Relaxed structures: YSc4CuS8

One point defect at a time was put into YSc4CuS8: S vacancy (next to 4 Sc); Sc vacancy (4-fold site); Sc vacancy (6-fold site). The perfect cell has 28 atoms. Its lattice was held, and the atoms relaxed.

A neutral S vacancy (next to 4 Sc) in YSc4CuS8 (R3m), 28-atom cell, relaxed in r2SCAN:
27
Lattice="-3.7577 6.5084 0 -3.7577 -6.5084 0 -3.7577 -2.1695 12.5048" pbc="T T T"
Y -7.515 0 0.014
Sc -3.758 -2.169 0.818
S -3.758 2.169 1.714
S -3.758 -4.425 1.799
S -5.711 -1.042 1.799
S -1.804 -1.042 1.799
Sc -5.547 1.136 3.225
Sc -1.968 1.136 3.225
Sc -3.758 4.236 3.225
S -5.65 -3.262 4.672
S -3.758 0.016 4.672
S -5.623 3.246 4.672
Cu -3.758 -2.169 5.552
Y -7.515 -4.339 6.277
Sc -7.515 0 6.85
S -3.758 -2.169 7.948
S -5.665 -5.407 7.972
S -7.515 -2.203 7.972
S -5.607 1.101 7.972
Sc -5.554 -3.207 9.457
Sc -3.758 -0.095 9.457
Sc -5.719 3.302 9.457
S -7.515 -4.339 10.828
S -9.417 -1.098 10.903
S -5.613 -1.098 10.903
S -7.515 2.196 10.903
Cu -7.515 0 11.747

A neutral S vacancy (next to 4 Sc) in YSc4CuS8 (R3m), 28-atom cell, relaxed in PBEsol:
27
Lattice="-3.7118 6.4291 0 -3.7118 -6.4291 0 -3.7118 -2.143 12.3882" pbc="T T T"
Y -7.424 0 0.013
Sc -3.712 -2.143 0.788
S -3.712 2.143 1.685
S -3.712 -4.369 1.792
S -5.639 -1.03 1.792
S -1.784 -1.03 1.792
Sc -5.477 1.124 3.198
Sc -1.947 1.124 3.198
Sc -3.712 4.181 3.198
S -5.567 -3.214 4.635
S -3.712 -0.001 4.635
S -5.569 3.215 4.635
Cu -3.712 -2.143 5.515
Y -7.424 -4.286 6.226
Sc -7.424 0 6.732
S -5.58 -5.351 7.9
S -7.424 -2.157 7.9
S -3.712 -2.143 7.855
S -5.556 1.079 7.9
Sc -5.484 -3.166 9.367
Sc -3.712 -0.096 9.367
Sc -5.651 3.263 9.367
S -7.424 -4.286 10.706
S -9.287 -1.076 10.806
S -5.561 -1.076 10.806
S -7.424 2.151 10.806
Cu -7.424 0 11.672

A neutral S vacancy (next to 4 Sc) in YSc4CuS8 (R3m), 28-atom cell, relaxed in r2SCAN+D3(BJ)-ATM:
27
Lattice="-3.7396 6.4772 0 -3.7396 -6.4772 0 -3.7396 -2.1591 12.4664" pbc="T T T"
Y -7.479 0 0.012
Sc -3.74 -2.159 0.806
S -3.74 2.159 1.709
S -3.74 -4.402 1.794
S -5.682 -1.038 1.794
S -1.798 -1.038 1.794
Sc -5.526 1.128 3.221
Sc -1.954 1.128 3.221
Sc -3.74 4.221 3.221
S -5.617 -3.243 4.663
S -3.74 0.009 4.663
S -5.601 3.234 4.663
Cu -3.74 -2.159 5.545
Y -7.479 -4.318 6.264
Sc -7.479 0 6.791
S -5.629 -5.386 7.944
S -7.479 -2.182 7.944
S -3.74 -2.159 7.919
S -5.59 1.091 7.944
Sc -5.528 -3.192 9.425
Sc -3.74 -0.094 9.425
Sc -5.691 3.285 9.425
S -7.479 -4.318 10.789
S -9.366 -1.089 10.871
S -5.592 -1.089 10.871
S -7.479 2.179 10.871
Cu -7.479 0 11.733

A neutral Sc vacancy (4-fold site) in YSc4CuS8 (R3m), 28-atom cell, relaxed in r2SCAN:
27
Lattice="-3.7577 6.5084 0 -3.7577 -6.5084 0 -3.7577 -2.1695 12.5048" pbc="T T T"
Sc -3.758 -2.169 0.812
S -3.758 -4.425 1.726
S -5.711 -1.042 1.726
S -1.804 -1.042 1.726
S -3.758 2.169 1.705
Sc -5.638 -5.423 3.25
Sc -7.515 -2.171 3.25
Sc -5.635 1.085 3.25
S -7.515 0 4.517
S -5.646 -3.259 4.665
S -3.758 0.01 4.665
S -5.627 3.249 4.665
Cu -3.758 -2.169 5.553
Y -7.515 -4.339 6.379
S -3.758 -2.169 7.919
S -5.711 -5.38 8.037
S -7.515 -2.256 8.037
S -5.562 1.128 8.037
Sc -7.515 -6.499 9.376
Sc -9.386 -3.259 9.376
Sc -5.644 -3.259 9.376
S -7.515 -4.339 10.879
S -9.391 -1.083 10.897
S -5.639 -1.083 10.897
S -7.515 2.166 10.897
Cu -7.515 0 11.78
Y -3.758 -2.169 12.471

A neutral Sc vacancy (4-fold site) in YSc4CuS8 (R3m), 28-atom cell, relaxed in PBEsol:
27
Lattice="-3.7118 6.4291 0 -3.7118 -6.4291 0 -3.7118 -2.143 12.3882" pbc="T T T"
Sc -3.712 -2.143 0.786
S -3.712 -4.372 1.718
S -5.642 -1.028 1.718
S -1.781 -1.028 1.718
S -3.712 2.143 1.676
Sc -5.573 -5.355 3.225
Sc -7.424 -2.149 3.225
Sc -5.563 1.075 3.225
S -7.424 0 4.496
S -5.566 -3.213 4.63
S -3.712 -0.002 4.63
S -5.57 3.216 4.63
Cu -3.712 -2.143 5.501
Y -7.424 -4.286 6.324
S -3.712 -2.143 7.825
S -5.624 -5.325 7.959
S -7.424 -2.208 7.959
S -5.511 1.104 7.959
Sc -5.569 -3.215 9.285
Sc -3.712 0.002 9.285
Sc -5.566 3.214 9.285
S -7.424 -4.286 10.756
S -9.263 -1.062 10.791
S -5.584 -1.062 10.791
S -7.424 2.124 10.791
Cu -7.424 0 11.694
Y -3.712 -2.143 12.347

A neutral Sc vacancy (4-fold site) in YSc4CuS8 (R3m), 28-atom cell, relaxed in r2SCAN+D3(BJ)-ATM:
27
Lattice="-3.7396 6.4772 0 -3.7396 -6.4772 0 -3.7396 -2.1591 12.4664" pbc="T T T"
Sc -3.74 -2.159 0.802
S -3.74 -4.402 1.724
S -5.682 -1.037 1.724
S -1.797 -1.037 1.724
S -3.74 2.159 1.698
Sc -5.609 -5.398 3.245
Sc -7.479 -2.159 3.245
Sc -5.61 1.079 3.245
S -7.479 0 4.525
S -5.614 -3.241 4.655
S -3.74 0.005 4.655
S -5.605 3.236 4.655
Cu -3.74 -2.159 5.538
Y -7.479 -4.318 6.362
S -3.74 -2.159 7.888
S -5.669 -5.363 8.004
S -7.479 -2.228 8.004
S -5.549 1.114 8.004
Sc -7.479 -6.469 9.341
Sc -9.342 -3.243 9.341
Sc -5.616 -3.243 9.341
S -7.479 -4.318 10.838
S -9.342 -1.076 10.862
S -5.616 -1.076 10.862
S -7.479 2.151 10.862
Cu -7.479 0 11.755
Y -3.74 -2.159 12.432

A neutral Sc vacancy (6-fold site) in YSc4CuS8 (R3m), 28-atom cell, relaxed in r2SCAN:
27
Lattice="-3.7577 6.5084 0 -3.7577 -6.5084 0 -3.7577 -2.1695 12.5048" pbc="T T T"
Y -0.125 0.072 0.108
Sc -3.716 -2.193 0.837
S -3.973 2.294 1.565
S -5.744 -1.023 1.699
S -3.809 -4.379 1.808
S -1.87 -1.02 1.808
Sc -5.646 1.131 3.14
Sc -3.803 4.324 3.14
S -5.683 -3.138 4.63
S -3.882 -0.018 4.63
S -7.39 -0.072 4.655
S -5.569 3.215 4.688
Cu -3.748 -2.175 4.94
Y -7.406 -4.402 6.249
Sc -7.406 -0.063 7.071
S -5.628 -5.428 8.016
S -7.486 -2.318 8.022
S -5.494 1.134 8.022
S -3.715 -2.194 8.081
Sc -7.471 -6.605 9.486
Sc -9.44 -3.228 9.541
Sc -5.531 -3.244 9.486
S -7.47 -4.365 10.856
S -5.67 -1.065 10.871
S -9.417 -1.119 10.98
S -7.497 2.206 10.98
Cu -7.505 -0.006 11.858

A neutral Sc vacancy (6-fold site) in YSc4CuS8 (R3m), 28-atom cell, relaxed in PBEsol:
27
Lattice="-3.7118 6.4291 0 -3.7118 -6.4291 0 -3.7118 -2.143 12.3882" pbc="T T T"
Y -0.129 0.075 0.094
Sc -3.677 -2.163 0.828
S -3.991 2.304 1.542
S -5.689 -1.001 1.695
S -3.805 -4.325 1.811
S -1.869 -0.971 1.811
Sc -5.601 1.125 3.16
Sc -3.775 4.288 3.16
S -5.567 -3.023 4.581
S -3.877 -0.096 4.581
S -7.447 0.013 4.558
S -5.513 3.183 4.715
Cu -3.701 -2.149 5.427
Y -7.234 -4.395 6.125
Sc -7.262 -0.093 6.933
S -5.502 -5.395 7.938
S -7.374 -2.323 7.906
S -3.646 -2.181 7.858
S -5.387 1.118 7.906
Sc -7.365 -6.525 9.359
Sc -9.293 -3.207 9.409
Sc -5.456 -3.218 9.359
S -7.359 -4.324 10.723
S -5.605 -1.05 10.728
S -9.291 -1.118 10.842
S -7.389 2.176 10.842
Cu -7.436 0.007 11.718

A neutral Sc vacancy (6-fold site) in YSc4CuS8 (R3m), 28-atom cell, relaxed in r2SCAN+D3(BJ)-ATM:
27
Lattice="-3.7396 6.4772 0 -3.7396 -6.4772 0 -3.7396 -2.1591 12.4664" pbc="T T T"
Y -0.124 0.071 0.095
Sc -3.718 -2.172 0.832
S -3.978 2.297 1.572
S -5.733 -1.008 1.706
S -3.804 -4.351 1.793
S -1.873 -1.008 1.793
Sc -5.645 1.129 3.177
Sc -3.8 4.325 3.177
S -5.615 -3.073 4.614
S -3.886 -0.078 4.614
S -7.481 0.001 4.61
S -5.553 3.206 4.725
Cu -3.738 -2.16 5.398
Y -7.316 -4.412 6.175
Sc -7.342 -0.079 6.999
S -3.682 -2.193 7.929
S -5.567 -5.422 7.981
S -7.432 -2.326 7.959
S -5.441 1.122 7.959
Sc -7.424 -6.569 9.422
Sc -5.502 -3.241 9.422
Sc -9.368 -3.228 9.467
S -7.422 -4.351 10.796
S -5.637 -1.064 10.801
S -9.366 -1.126 10.908
S -7.447 2.197 10.908
Cu -7.473 -0.003 11.821
